Computed properties of W6MoSn (Pm-3)

W6MoSn was derived from Nb6MoSn (Pm-3) by replacing Nb by W.

How was it computed?
Structure relaxed by r2SCAN in our DFT code. Relaxed separately: the hybrid HSE06 (our DFT code).

Computing times, on virtual CPUs of a shared AMD EPYC server
Method | k-points | One run
r2SCAN (our DFT code) | 7×7×7 | 39 s on 1 CPU
r2SCAN+SOC (our DFT code) | 7×7×7 | 78 s on 1 CPU
MS1 (VASP) | 7×7×7 | not given
HSE06 (our DFT code) | 6×6×6 | 48 s on 4 CPUs
One run is the wall time to compute the 8-atom cell from scratch, at fixed geometry with those k-points, plus any analysis of its bands, orbitals and charges, which differs between methods.

The resistivity is only the part that phonons cause in a perfect, ordered crystal, by the Boltzmann equation with harmonic phonons and no thermal expansion. In tests, half of 74 compounds measured 1.1 to 2 times r2SCAN's value, or 1.2 to 2.1 times PBEsol's, in part from their defects. A quarter measured more, carbides often several times as much, and a few about a third less than was computed. Spin-orbit coupling is left out, and can matter with W: in tests with Ta, W, Re, Ir and Pt, leaving it out put the resistivity 4 to 36% low. HSE06 tends to make a metal's bands too wide and its moments too large, so a GGA is often nearer to measurement.

Where are the atoms?
The crystal is cubic (Pm-3). Its primitive cell in JSON:
{"lattice_angstrom": [[5.0865, 0.0, 0.0], [0.0, 5.0865, 0.0], [0.0, 0.0, 5.0865]], "species": ["W", "W", "W", "W", "W", "W", "Mo", "Sn"], "fractional": [[0.2471, 0.0, 0.5], [0.7529, 0.0, 0.5], [0.5, 0.2471, 0.0], [0.5, 0.7529, 0.0], [0.0, 0.5, 0.2471], [0.0, 0.5, 0.7529], [0.0, 0.0, 0.0], [0.5, 0.5, 0.5]]}

What does the calculation predict?
Formation energy (eV/atom): r2SCAN gives 0.298, HSE06 gives 0.312
Volume per atom (Å³): r2SCAN gives 16.45, HSE06 gives 16.33
Resistivity from phonons at 300 K (mean over directions), in μΩ cm: r2SCAN gives 34.6
Bulk modulus (GPa): HSE06 gives 289

It has no band gap in r2SCAN, and the states at the Fermi level are mainly W d. It has none in HSE06 either.

What is known of its stability?
At 0 K, r2SCAN finds no imaginary vibration in a supercell of 64 atoms. In r2SCAN it is unstable against its elements.